Relaxed structures from a DFT study of interstitial Zn in BaTiO3 (P4mm)

They can include metastable forms and reference structures, such as a clean host or a free molecule. Learned potentials proposed many of the starting structures, and made any amorphous part.

A periodic cell (Ba12O36Ti12Zn, charge +2), relaxed in r2SCAN:
61
Lattice="-3.972 -7.944 -4.1134 3.972 -7.944 4.1134 -7.944 3.972 4.1134" pbc="T T T"
Ti -6.023 -5.925 -2.182
O -1.997 -11.912 -2.028
O -3.959 -9.915 -2.007
O -5.923 -7.956 -1.992
Zn -3.97 -7.966 -2.045
O -2.014 -7.96 -1.98
O -7.924 -5.987 -2.022
O -3.97 -6.011 -1.978
O -2.005 -4.007 -2.022
Ba -3.968 -11.889 -0.021
Ba -0.046 -7.954 -0.021
Ba -7.963 -3.994 -0.029
Ba -3.977 -4.036 -0.013
O -1.976 -13.923 0.106
O -5.924 -9.914 0.123
O -9.932 -5.965 0.089
O -5.946 -2.027 0.126
O -1.975 -1.998 0.098
O -1.992 -9.944 0.184
O -5.957 -5.979 0.175
O -1.987 -5.972 0.176
Ba -3.95 -7.936 0.512
Ti -9.879 -6.035 1.918
Ti -2.049 -2.06 1.937
Ti -9.887 -1.954 1.933
Ti -5.96 -9.953 1.952
Ti -1.954 -9.976 2.011
O 1.944 -7.961 2.026
Ti -1.939 -5.956 2.015
Ti -5.988 -5.94 2.006
Ti -5.969 -2.014 1.957
O -1.975 -11.955 2.13
O -5.938 -11.934 2.057
O 0.006 -9.98 2.122
O -7.97 -5.962 2.112
O 0.018 -5.944 2.106
O -5.974 -3.971 2.134
O -1.962 -3.959 2.121
O -7.961 -2.001 2.088
O -3.955 -2.002 2.097
O -5.944 -0.011 2.085
O -3.974 -9.964 2.165
O -5.977 -7.96 2.162
O -1.947 -7.957 2.182
O -3.967 -5.943 2.176
Ba -7.965 -7.989 4.072
Ba -3.969 -7.96 4.123
Ba 0.021 -7.972 4.08
Ba -3.98 -3.988 4.055
Ba -7.956 0.006 4.066
Ba -3.94 -0.021 4.077
O -5.992 -9.974 4.225
O -6.007 -5.987 4.205
O -1.944 -5.968 4.199
O -5.981 -1.971 4.183
Ti -6.016 -5.995 6.025
Ti -1.975 -6.019 6.026
Ti -5.994 -1.984 6.007
O -3.97 -6.01 6.136
O -3.991 -1.983 6.153
Ba -4 -4.006 7.731

A periodic cell (Ba26O78Ti26Zn, charge +2), relaxed in r2SCAN:
131
Lattice="11.9159 3.972 0 0 11.9159 -4.1134 3.972 0 12.3402" pbc="T T T"
Ti 2.044 9.869 -2.163
Ti 9.936 9.918 -2.156
Ti 9.867 13.836 -2.171
Ti 5.976 9.939 -2.146
O 1.974 7.965 -1.994
O 5.947 7.959 -1.992
O 3.949 9.946 -1.997
O 7.942 9.948 -2.001
O 11.914 9.94 -1.997
O 1.955 11.917 -1.965
O 5.952 11.926 -1.992
O 9.937 11.936 -1.999
O 7.958 13.905 -2.006
O 11.913 13.93 -1.972
Ba 3.981 3.981 -0.041
Ba 7.949 3.97 -0.038
Ba 3.975 7.941 -0.014
Ba 11.915 7.935 -0.035
Ba 7.926 7.952 -0.038
Ba 3.95 11.912 0
Ba 7.931 11.91 -0.013
Ba 11.912 11.937 -0.01
O 1.978 1.978 0.117
O 5.955 1.982 0.125
O 5.961 5.949 0.115
O 9.94 5.947 0.104
O 1.98 5.953 0.123
O 5.951 9.927 0.114
O 9.932 9.927 0.117
O 1.976 9.928 0.175
O 9.929 13.901 0.17
Ti 2.041 2.045 1.946
Ti 9.862 6.013 1.935
Ti 5.952 1.983 1.961
Ti 5.926 5.946 1.955
Ti 1.967 5.965 1.958
Ti 2.02 9.887 2.014
Ti 5.968 9.916 1.957
Ti 9.927 9.938 1.951
Ti 9.891 13.87 2.009
O 3.959 1.976 2.111
O 1.978 3.947 2.113
O 5.963 3.958 2.111
O 9.957 3.969 2.137
Zn 11.913 3.97 2.079
O 3.975 5.933 2.103
O 7.965 5.936 2.101
O 11.917 5.927 2.137
O 1.992 7.915 2.126
O 5.966 7.92 2.1
O 9.94 7.917 2.104
O 3.978 9.902 2.127
O 7.95 9.908 2.098
O 11.916 9.91 2.109
O 5.955 11.905 2.105
O 9.919 11.889 2.125
O 7.934 13.885 2.124
O 11.908 13.868 2.18
Ba 3.977 11.909 4.044
Ba 3.98 3.97 4.099
Ba 7.965 3.968 4.103
Ba 3.984 7.916 4.09
Ba 7.948 7.926 4.081
Ba 11.911 7.916 4.106
Ba 7.936 11.897 4.088
Ba 11.899 11.889 4.091
O 5.958 1.986 4.229
O 5.968 5.948 4.225
O 5.979 9.902 4.192
O 9.927 9.911 4.23
O 13.9 9.912 4.23
O 9.91 13.882 4.242
O 13.894 13.859 4.206
O 1.979 1.984 4.289
O 9.933 5.949 4.287
Ba 11.916 3.971 4.645
Ti 5.989 9.877 6.021
Ti 13.866 13.852 6.031
Ti 5.962 1.981 6.07
Ti 5.95 5.939 6.063
Ti 9.889 6.001 6.125
Ti 13.934 6 6.129
Ti 9.928 9.934 6.065
Ti 13.896 9.923 6.064
Ti 9.914 13.895 6.073
O 3.981 1.999 6.242
O 5.966 3.977 6.218
O 3.976 5.967 6.22
O 7.934 5.968 6.244
O 5.967 7.946 6.211
O 9.915 7.954 6.247
O 13.911 7.96 6.244
O 3.977 9.899 6.154
O 7.939 9.924 6.212
O 11.912 9.925 6.222
O 5.984 11.923 6.151
O 9.916 11.912 6.228
O 13.893 11.912 6.219
O 11.915 13.889 6.214
O 9.905 3.964 6.299
O 13.919 3.968 6.299
O 11.91 5.983 6.297
Ba 3.971 11.912 7.733
Ba 3.983 3.992 8.201
Ba 7.948 3.985 8.203
Ba 7.941 7.949 8.203
Ba 3.973 7.954 8.188
Ba 11.897 7.964 8.205
Ba 7.929 11.912 8.191
Ba 11.898 11.903 8.185
O 5.977 2.007 8.312
Ba 11.903 3.974 8.27
O 13.897 5.997 8.324
O 5.945 9.941 8.345
O 13.908 13.906 8.338
O 5.953 5.972 8.354
O 9.91 5.977 8.36
O 9.917 9.941 8.358
O 13.903 9.945 8.354
Ti 5.987 2.006 10.135
Ti 13.866 5.993 10.149
Ti 5.948 5.941 10.186
Ti 9.908 5.969 10.195
O 3.974 2.021 10.272
O 7.941 1.998 10.334
O 5.963 3.983 10.329
O 9.932 3.975 10.34
O 13.875 3.973 10.268
O 7.936 5.973 10.348
O 11.917 5.976 10.329
O 13.894 7.958 10.333

A periodic cell (Ba12O36Ti12Zn, charge +2), relaxed in HSE06:
61
Lattice="-3.972 -7.944 -4.1134 3.972 -7.944 4.1134 -7.944 3.972 4.1134" pbc="T T T"
Ti -6.028 -5.924 -2.203
O -1.993 -11.911 -2.03
O -3.956 -9.917 -2
O -5.925 -7.957 -1.986
Zn -3.97 -7.964 -2.045
O -2.01 -7.959 -1.975
O -7.918 -5.985 -2.018
O -3.966 -6.007 -1.969
O -2 -4.009 -2.023
Ba -3.966 -11.88 -0.035
Ba -0.055 -7.95 -0.036
Ba -7.968 -3.991 -0.046
Ba -3.975 -4.045 -0.028
O -1.98 -13.915 0.13
O -9.924 -5.973 0.112
O -5.945 -2.027 0.149
O -1.98 -2.007 0.124
O -5.926 -9.916 0.156
O -1.989 -9.946 0.212
O -5.96 -5.976 0.207
O -1.983 -5.97 0.208
Ba -3.949 -7.933 0.525
Ti -5.966 -9.957 1.936
Ti -9.881 -6.039 1.895
Ti -2.054 -2.062 1.914
Ti -9.888 -1.953 1.911
Ti -5.972 -2.017 1.934
Ti -1.953 -9.982 1.989
O 1.952 -7.961 2.029
Ti -1.937 -5.952 1.995
Ti -5.999 -5.936 1.989
O -1.972 -11.958 2.136
O -5.946 -11.935 2.068
O 0.01 -9.979 2.127
O -7.973 -5.963 2.12
O 0.019 -5.944 2.111
O -5.974 -3.971 2.141
O -1.963 -3.955 2.131
O -7.96 -1.997 2.089
O -3.949 -2.005 2.103
O -5.943 -0.011 2.082
O -3.968 -9.95 2.166
O -5.967 -7.961 2.162
O -1.956 -7.956 2.181
O -3.967 -5.953 2.18
Ba -3.985 -3.989 4.034
Ba -7.957 0.01 4.049
Ba -7.965 -7.994 4.052
Ba -3.967 -7.955 4.119
Ba 0.026 -7.971 4.063
Ba -3.934 -0.024 4.058
O -5.984 -9.965 4.248
O -6.012 -5.99 4.229
O -1.941 -5.969 4.222
O -5.985 -1.969 4.208
Ti -6.024 -5.999 6.004
Ti -1.975 -6.024 6.004
Ti -6.002 -1.983 5.986
O -3.965 -6.003 6.142
O -3.989 -1.995 6.163
Ba -4.003 -4.008 7.708

A periodic cell (Ba12O36Ti12Zn, charge +1, net moment 1 μB), relaxed in HSE06:
61
Lattice="-3.972 -7.944 -4.1134 3.972 -7.944 4.1134 -7.944 3.972 4.1134" pbc="T T T"
Ti -6.022 -5.919 -2.204
O -3.947 -9.919 -2.003
O -5.925 -7.955 -2.007
Zn -3.971 -7.967 -2.032
O -2.018 -7.974 -1.985
O -7.904 -5.964 -2.013
O -3.988 -6.013 -1.96
O -2.029 -3.994 -2.028
Ba -3.966 -11.874 -0.033
Ba -0.066 -7.964 -0.032
Ba -7.951 -3.98 -0.036
Ba -3.984 -4.037 -0.028
O -1.981 -13.908 0.12
O -9.926 -5.97 0.088
O -5.937 -2.032 0.104
O -1.973 -2.007 0.1
O -5.92 -9.918 0.161
O -1.991 -9.947 0.23
O -5.958 -5.994 0.207
O -1.992 -5.973 0.212
Ba -3.956 -7.938 0.538
Ti -9.874 -6.04 1.88
Ti -2.055 -2.058 1.907
Ti -9.878 -1.957 1.907
Ti -5.959 -9.95 1.956
Ti -1.945 -9.975 2.029
O 1.945 -7.946 2.016
Ti -5.985 -5.905 2.005
Ti -1.942 -5.941 2.008
Ti -5.959 -2.003 1.961
O -1.958 -11.962 2.133
O -5.948 -11.911 2.083
O 0.012 -9.964 2.128
O -8.001 -5.99 2.114
O 0.024 -5.953 2.102
O -1.942 -3.971 2.123
O 1.959 -3.975 2.068
O -8.046 -1.997 2.095
O -3.881 -2.006 2.106
O -5.94 0.07 2.085
O -3.96 -9.961 2.173
O -5.968 -8.003 2.177
O -1.949 -7.954 2.185
O -3.948 -5.964 2.192
O -5.985 -4.064 2.151
Ba -3.963 -3.994 4.037
Ba -7.967 0.013 4.047
Ba -7.965 -7.988 4.053
Ba -3.952 -7.962 4.128
Ba 0.019 -7.972 4.061
Ba -3.911 -0.017 4.065
O -6.002 -9.971 4.23
O -6.017 -5.998 4.215
O -1.934 -5.95 4.221
O -5.988 -1.968 4.178
Ti -6.007 -6.011 6.002
Ti -1.956 -6.032 6.021
Ti -6.002 -1.986 5.975
O -4.005 -5.987 6.135
O -4.014 -1.991 6.15
Ba -4.009 -4.002 7.716

A periodic cell (Ba12O36Ti12Zn, charge +2), relaxed in DD-RSH-CAM:
61
Lattice="-3.972 -7.944 -4.1134 3.972 -7.944 4.1134 -7.944 3.972 4.1134" pbc="T T T"
Ti -6.032 -5.92 -2.21
O -1.995 -11.91 -2.036
O -3.953 -9.911 -2.007
O -5.919 -7.957 -1.992
Zn -3.968 -7.963 -2.035
O -2.014 -7.957 -1.985
O -7.917 -5.987 -2.019
O -3.964 -6.012 -1.973
O -2.002 -4.009 -2.03
Ba -7.965 -3.988 -0.054
Ba -3.964 -11.882 -0.033
Ba -0.056 -7.949 -0.035
Ba -3.974 -4.046 -0.02
O -1.982 -13.911 0.136
O -9.919 -5.977 0.115
O -1.983 -2.012 0.13
O -5.927 -9.918 0.168
O -1.987 -9.95 0.229
O -5.964 -5.974 0.223
O -1.98 -5.967 0.224
O -5.944 -2.031 0.158
Ba -3.947 -7.928 0.546
Ti -5.967 -9.956 1.938
Ti -9.876 -6.041 1.886
Ti -2.058 -2.065 1.909
Ti -5.972 -2.018 1.933
Ti -9.885 -1.948 1.9
Ti -1.952 -9.985 1.996
O 1.953 -7.962 2.031
Ti -6.002 -5.932 1.996
Ti -1.932 -5.948 2.002
O -1.969 -11.96 2.137
O -5.948 -11.934 2.07
O 0.012 -9.98 2.127
O -7.975 -5.96 2.118
O 0.022 -5.944 2.109
O -5.979 -3.97 2.141
O -1.957 -3.953 2.134
O -7.961 -1.998 2.083
O -3.947 -2.001 2.104
O -5.945 -0.009 2.075
O -3.967 -9.958 2.159
O -5.976 -7.962 2.155
O -1.948 -7.955 2.177
O -3.967 -5.949 2.178
Ba -7.965 -7.993 4.045
Ba -3.987 -3.994 4.027
Ba -7.958 0.007 4.04
Ba -3.966 -7.953 4.105
Ba 0.021 -7.971 4.061
Ba -3.935 -0.025 4.056
O -5.982 -9.963 4.248
O -6.017 -5.991 4.231
O -1.938 -5.968 4.225
O -5.986 -1.968 4.214
Ti -6.032 -6.001 5.997
Ti -1.97 -6.026 5.997
Ti -6.005 -1.98 5.982
O -3.963 -6.001 6.14
O -3.99 -1.998 6.165
Ba -4.006 -4.013 7.714

A periodic cell (Ba12O36Ti12Zn, charge +1, net moment 1 μB), relaxed in DD-RSH-CAM:
61
Lattice="-3.972 -7.944 -4.1134 3.972 -7.944 4.1134 -7.944 3.972 4.1134" pbc="T T T"
Ti -6.02 -5.916 -2.205
O -3.942 -9.914 -2.008
O -5.912 -7.956 -2.014
Zn -3.973 -7.966 -2.031
O -2.032 -7.97 -1.992
O -7.903 -5.959 -2.02
O -3.986 -6.016 -1.968
O -2.029 -3.997 -2.032
Ba -3.96 -11.862 -0.029
Ba -0.074 -7.963 -0.04
Ba -7.951 -3.977 -0.034
Ba -3.988 -4.045 -0.018
O -1.983 -13.904 0.131
O -9.922 -5.968 0.101
O -5.933 -2.036 0.087
O -1.967 -2.014 0.107
O -5.915 -9.915 0.173
O -5.959 -6.004 0.216
O -1.994 -5.973 0.23
O -1.989 -9.946 0.259
Ba -3.943 -7.941 0.546
Ti -9.88 -6.041 1.875
Ti -2.047 -2.066 1.904
Ti -9.887 -1.951 1.896
Ti -5.961 -9.949 1.956
O 1.945 -7.948 2.016
Ti -5.995 -5.913 2.005
Ti -1.933 -5.943 2.014
Ti -5.962 -2.006 1.961
O -1.96 -11.967 2.137
O -5.95 -11.914 2.083
Ti -1.943 -9.98 2.054
O 0.021 -9.966 2.129
O -8.001 -5.993 2.115
O 0.027 -5.951 2.1
O -1.937 -3.966 2.122
O 1.962 -3.974 2.061
O -8.063 -2 2.092
O -3.862 -2.008 2.103
O -5.937 0.092 2.078
O -3.964 -9.956 2.175
O -5.968 -8.001 2.174
O -1.947 -7.949 2.189
O -3.952 -5.972 2.196
O -5.989 -4.08 2.152
Ba -7.974 -7.984 4.049
Ba -3.971 -3.992 4.028
Ba -7.964 0.011 4.028
Ba -3.951 -7.963 4.136
Ba 0.021 -7.978 4.069
Ba -3.912 -0.021 4.051
O -6.01 -9.967 4.23
O -6.021 -6.003 4.225
O -1.929 -5.941 4.215
O -5.99 -1.968 4.178
Ti -6.018 -6.007 6.001
Ti -1.957 -6.02 6.008
Ti -6.005 -1.982 5.966
O -3.991 -5.979 6.128
O -4.016 -1.994 6.151
Ba -4.011 -4.005 7.709
